Relaxed structures: TaAu8

In TaAu8, every Au atom was replaced by Cu, Zn or Ag. Each began in the structure of TaAu8, and the atoms and the lattice relaxed within its symmetry.

TaAu8 (I4/mmm), unstable to distortion according to a learned potential, relaxed in PBEsol (VASP):
{"group": "I4/mmm", "cell": {"a": 10.417, "c": 2.857}, "sites": [["Au", "8h", 0.1647, 0.1647, 0.5], ["Au", "8i", 0, 0.3338, 0], ["Ta", "2a", 0, 0, 0]]}

TaCu8 (I4/mmm), unstable to distortion according to a learned potential, relaxed in r2SCAN (VASP):
{"group": "I4/mmm", "cell": {"a": 9.064, "c": 2.719}, "sites": [["Cu", "8h", 0.1737, 0.1737, 0.5], ["Cu", "8i", 0, 0.3332, 0], ["Ta", "2a", 0, 0, 0]]}

TaCu8 (I4/mmm), unstable to distortion according to a learned potential, relaxed in PBEsol (VASP):
{"group": "I4/mmm", "cell": {"a": 9.026, "c": 2.708}, "sites": [["Cu", "8h", 0.1735, 0.1735, 0.5], ["Cu", "8i", 0, 0.333, 0], ["Ta", "2a", 0, 0, 0]]}

TaZn8 (I4/mmm), unstable to distortion according to a learned potential, relaxed in r2SCAN (VASP):
{"group": "I4/mmm", "cell": {"a": 9.961, "c": 2.7}, "sites": [["Ta", "2a", 0, 0, 0], ["Zn", "8h", 0.1717, 0.1717, 0.5], ["Zn", "8i", 0, 0.3325, 0]]}

TaZn8 (I4/mmm), unstable to distortion according to a learned potential, relaxed in PBEsol (VASP):
{"group": "I4/mmm", "cell": {"a": 9.904, "c": 2.691}, "sites": [["Ta", "2a", 0, 0, 0], ["Zn", "8h", 0.1716, 0.1716, 0.5], ["Zn", "8i", 0, 0.3323, 0]]}

TaAg8 (I4/mmm), unstable to distortion according to a learned potential, relaxed in PBEsol (VASP):
{"group": "I4/mmm", "cell": {"a": 10.287, "c": 2.871}, "sites": [["Ag", "8h", 0.1676, 0.1676, 0.5], ["Ag", "8i", 0, 0.3332, 0], ["Ta", "2a", 0, 0, 0]]}

TaZn8 (I4/mmm), held on the lattice of TaAu8, relaxed in r2SCAN (VASP):
{"group": "I4/mmm", "cell": {"a": 10.581, "c": 2.862}, "sites": [["Ta", "2a", 0, 0, 0], ["Zn", "8h", 0.1671, 0.1671, 0.5], ["Zn", "8i", 0, 0.333, 0]]}

TaZn8 (I4/mmm), held on the lattice of TaAu8, relaxed in PBEsol (VASP):
{"group": "I4/mmm", "cell": {"a": 10.417, "c": 2.857}, "sites": [["Ta", "2a", 0, 0, 0], ["Zn", "8h", 0.1677, 0.1677, 0.5], ["Zn", "8i", 0, 0.3321, 0]]}
